Crystal record: Hf3Ti2Se8Te2 (Cm)

The starting structure is that of HfSe2 (P-3m1), with 2/5 of the Hf replaced by Ti and 1/5 of the Se replaced by Te in one ordered arrangement.

The geometry is from r2SCAN+D3(BJ) (our DFT code, 500 eV cutoff) under symmetry constraints. Values from rVV10 (our DFT code) follow a separate relaxation.

Computing times, on virtual CPUs of a shared AMD EPYC server
Method | k-points | One run
r2SCAN+D3(BJ) (our DFT code) | 9×9×3 | 2.3 min on 6 CPUs
r2SCAN+D3(BJ) (VASP) | 9×9×3 | not given
rVV10 (our DFT code) | 9×9×3 | 4.2 min on 2 CPUs
r2SCAN (our DFT code) | 9×9×3 | 3.3 min on 2 CPUs
TASK (VASP) | 9×9×3 | not given
One run is the wall time to compute the 15-atom cell from scratch, at fixed geometry with those k-points, plus any analysis of its bands, orbitals and charges, which differs between methods.

The density of states is a broadened average over interpolated bands, and can be 20% or more from the value at the Fermi level itself.

The crystal is monoclinic (Cm). Its primitive cell in fractional coordinates:
a, b, c = 3.705, 7.411, 14.279 Å; α, β, γ = 90.84°, 90°, 104.47°
Ti 0.5981 0.1962 0.7899
Ti 0.197 0.3939 0.6058
Se 0.2242 0.4484 0.7788
Se 0.9744 0.9488 0.8097
Se 0.8215 0.6431 0.591
Se 0.5721 0.1442 0.6166
Se 0.166 0.3321 0.4243
Se 0.0293 0.0586 0.1791
Se 0.7674 0.5348 0.2204
Se 0.3681 0.7362 0.012
Te 0.4458 0.8916 0.394
Te 0.6482 0.2965 0.9802
Hf 0.9968 0.9936 0.9933
Hf 0.793 0.5861 0.4076
Hf 0.3981 0.7961 0.1973

Property | r2SCAN+D3(BJ) | rVV10
Formation energy (eV/atom) | −1.322 | −1.082
Volume per atom (Å³) | 25.31 | 25.91
Bulk modulus (GPa) | n/a | 33
Density of states within 0.4 eV of E_F (states/eV per atom) | 0.26 | 0.33
Shear modulus (GPa) | n/a | 20

It has no band gap in r2SCAN+D3(BJ).